Monoclinic AgCdMnF6 from first principles

The starting structure is that of LiCdVF6 (P-31c), with V replaced by Mn, and Li replaced by Ag.

VASP relaxed the atoms and the lattice in PBE+U, with PBE PAW potentials (F, Mn_pv, Ag, Cd), a 520 eV cutoff, Gaussian smearing of 0.05 eV, U = 3.9 eV on Mn d and 5×5×3 k-points along the computed cell's own vectors. r2SCAN was run once at that geometry, with no U, from the same starting spins. The spins are collinear and spin–orbit coupling is left out, so no moment has an orbital part. An atom's moment is the part within a sphere round it, so the atoms' moments needn't add up to the cell's. In a test, such moments on V to Ni lay typically 0.2 to 0.4 μB from measured ordered moments. In a test, a search of spin orders like the one below ended with antiparallel spins for three in four known antiferromagnets, and with parallel ones for seven in eight ferromagnets.

Computing times, on virtual CPUs of a shared Intel Xeon server
Method | k-points | Work | Runs | Total CPU time
PBE+U (VASP) | 5×5×3 | 1 cell of 18 atoms, relaxed | 23 | 15 h
r2SCAN (VASP) | 5×5×3 | 1 cell of 18 atoms, fixed geometry | 1 | 2 h
A total includes any relaxation, mostly from another method's geometry, and further runs for band edges, spin states, other properties or references, whose cells and meshes can differ.

The PBE+U formation energy is against the pure elements, each relaxed by the same method but with no U on Mn. It includes the fitted corrections of Wang et al. (2021) that the Materials Project uses: −0.462 eV for each F and −1.668 eV for each Mn. In a test on known compounds, such values lay typically 0.05 eV per atom from measured enthalpies, and over 0.18 in one case of ten. It doesn't show whether the crystal is stable against other compounds.

The crystal is monoclinic (C2/c). Its 18-atom cell in fractional coordinates:
a, b, c = 5.694, 5.694, 9.4 Å; α, β, γ = 91.05°, 91.05°, 118.63°
F 0.6875 0.0713 0.629
F 0.3105 0.9242 0.3692
F 0.9444 0.6561 0.6246
F 0.6792 0.6174 0.8661
F 0.0536 0.3395 0.3736
F 0.3188 0.3781 0.1321
F 0.3793 0.3176 0.6321
F 0.9255 0.3093 0.8692
F 0.6187 0.678 0.3661
F 0.0725 0.6863 0.129
F 0.3407 0.0524 0.8736
F 0.6573 0.9432 0.1246
Mn 0.6652 0.3316 0.7491
Mn 0.3328 0.6639 0.2491
Ag 0.3225 0.6742 0.7491
Ag 0.6755 0.3213 0.2491
Cd 0.999 0.9978 0.4991
Cd 0.999 0.9978 0.9991

Spin moments in μB, in the same order of atoms:
PBE+U: −0.01 −0.01 0.03 −0.01 0.03 −0.01 −0.01 −0.01 −0.01 −0.01 0.03 0.03 3.87 3.87 −0.02 −0.02 0.01 0.01
r2SCAN: 0.01 0.01 0.04 0.00 0.04 0.00 0.00 0.01 0.00 0.01 0.04 0.04 3.78 3.78 −0.01 −0.01 0.01 0.01

Property | Method and value
Net spin moment of the 18-atom cell | PBE+U gives 8.00 μB, r2SCAN gives 8.00 μB
Formation energy | PBE+U gives −2.310 eV/atom
Volume | PBE+U gives 14.85 Å³ per atom

In PBE+U the state given has parallel spins, and a gap at the computed k-points. Its spins started with sizes of 5 μB on Mn. The crystal was first relaxed from a start with parallel spins, and one other pattern of signs was then tried at that geometry. The first state was taken further. The other had antiparallel spins that cancel, and lay 28 meV per atom of Mn above it. An order that wasn't tried may lie lower. While the symmetry was kept, the lowest of these states had partly filled d levels and no gap. So it was relaxed again with no symmetry, which lets the d orbitals fill otherwise. That lowered it by 39 meV per atom, and gave the structure and values here. The orders weren't compared again. Any distortions of under 0.02 Å were then averaged out. The crystal started in the space group P-31c and ended in C2/c. That change may belong to this one state at 0 K, and need not be seen in a sample.